Relaxed structures: YAl3

Biaxial strain was applied to YAl3 in the (0001) plane. Positive strain is tensile. The atoms and the rest of the lattice relaxed, so that the only stress is the imposed one.

YAl3 (P63/mmc), relaxed in PBEsol (GPAW):
{"group": "P6_3/mmc", "cell": {"a": 6.231, "c": 4.566}, "sites": [["Al", "6h", 0.1477, 0.2954, 0.25], ["Y", "2d", "1/3", "2/3", 0.75]]}

YAl3 (P63/mmc), relaxed in RPBE (VASP):
{"group": "P6_3/mmc", "cell": {"a": 6.357, "c": 4.615}, "sites": [["Al", "6h", 0.1459, 0.2917, 0.25], ["Y", "2d", "1/3", "2/3", 0.75]]}

YAl3 (P63/mmc), relaxed in LDA (SIESTA):
{"group": "P6_3/mmc", "cell": {"a": 6.168, "c": 4.523}, "sites": [["Al", "6h", 0.1478, 0.2957, 0.25], ["Y", "2d", "1/3", "2/3", 0.75]]}

YAl3 (P63/mmc), -1.2% biaxial strain in the (0001) plane, relaxed in PBEsol (GPAW):
{"group": "P6_3/mmc", "cell": {"a": 6.156, "c": 4.592}, "sites": [["Al", "6h", 0.1489, 0.2978, 0.25], ["Y", "2d", "1/3", "2/3", 0.75]]}

YAl3 (P63/mmc), -1.2% biaxial strain in the (0001) plane, relaxed in r2SCAN (VASP):
{"group": "P6_3/mmc", "cell": {"a": 6.221, "c": 4.577}, "sites": [["Al", "6h", 0.1461, 0.2922, 0.25], ["Y", "2d", "1/3", "2/3", 0.75]]}

YAl3 (P63/mmc), -1.2% biaxial strain in the (0001) plane, relaxed in LDA (SIESTA):
{"group": "P6_3/mmc", "cell": {"a": 6.094, "c": 4.55}, "sites": [["Al", "6h", 0.1491, 0.2981, 0.25], ["Y", "2d", "1/3", "2/3", 0.75]]}

YAl3 (P63/mmc), -2.4% biaxial strain in the (0001) plane, relaxed in PBEsol (GPAW):
{"group": "P6_3/mmc", "cell": {"a": 6.081, "c": 4.641}, "sites": [["Al", "6h", 0.1506, 0.3011, 0.25], ["Y", "2d", "1/3", "2/3", 0.75]]}

YAl3 (P63/mmc), -2.4% biaxial strain in the (0001) plane, relaxed in r2SCAN (VASP):
{"group": "P6_3/mmc", "cell": {"a": 6.146, "c": 4.6}, "sites": [["Al", "6h", 0.1473, 0.2947, 0.25], ["Y", "2d", "1/3", "2/3", 0.75]]}

YAl3 (P63/mmc), -2.4% biaxial strain in the (0001) plane, relaxed in LDA (SIESTA):
{"group": "P6_3/mmc", "cell": {"a": 6.02, "c": 4.601}, "sites": [["Al", "6h", 0.1507, 0.3014, 0.25], ["Y", "2d", "1/3", "2/3", 0.75]]}

YAl3 (P63/mmc), -3.6% biaxial strain in the (0001) plane, relaxed in PBEsol (GPAW):
{"group": "P6_3/mmc", "cell": {"a": 6.006, "c": 4.718}, "sites": [["Al", "6h", 0.1524, 0.3047, 0.25], ["Y", "2d", "1/3", "2/3", 0.75]]}

YAl3 (P63/mmc), -3.6% biaxial strain in the (0001) plane, relaxed in RPBE (VASP):
{"group": "P6_3/mmc", "cell": {"a": 6.128, "c": 4.74}, "sites": [["Al", "6h", 0.1499, 0.2998, 0.25], ["Y", "2d", "1/3", "2/3", 0.75]]}

YAl3 (P63/mmc), -3.6% biaxial strain in the (0001) plane, relaxed in r2SCAN (VASP):
{"group": "P6_3/mmc", "cell": {"a": 6.07, "c": 4.655}, "sites": [["Al", "6h", 0.1489, 0.2978, 0.25], ["Y", "2d", "1/3", "2/3", 0.75]]}

YAl3 (P63/mmc), -3.6% biaxial strain in the (0001) plane, relaxed in LDA (SIESTA):
{"group": "P6_3/mmc", "cell": {"a": 5.946, "c": 4.675}, "sites": [["Al", "6h", 0.1525, 0.305, 0.25], ["Y", "2d", "1/3", "2/3", 0.75]]}

YAl3 (P63/mmc), -3.6% biaxial strain in the (0001) plane, other dimensions held, relaxed in PBEsol (GPAW):
{"group": "P6_3/mmc", "cell": {"a": 6.006, "c": 4.567}, "sites": [["Al", "6h", 0.1513, 0.3026, 0.25], ["Y", "2d", "1/3", "2/3", 0.75]]}

YAl3 (P63/mmc), -3.6% biaxial strain in the (0001) plane, other dimensions held, relaxed in r2SCAN (VASP):
{"group": "P6_3/mmc", "cell": {"a": 6.07, "c": 4.558}, "sites": [["Al", "6h", 0.1483, 0.2965, 0.25], ["Y", "2d", "1/3", "2/3", 0.75]]}

YAl3 (P63/mmc), -3.6% biaxial strain in the (0001) plane, other dimensions held, relaxed in LDA (SIESTA):
{"group": "P6_3/mmc", "cell": {"a": 5.946, "c": 4.524}, "sites": [["Al", "6h", 0.1514, 0.3028, 0.25], ["Y", "2d", "1/3", "2/3", 0.75]]}
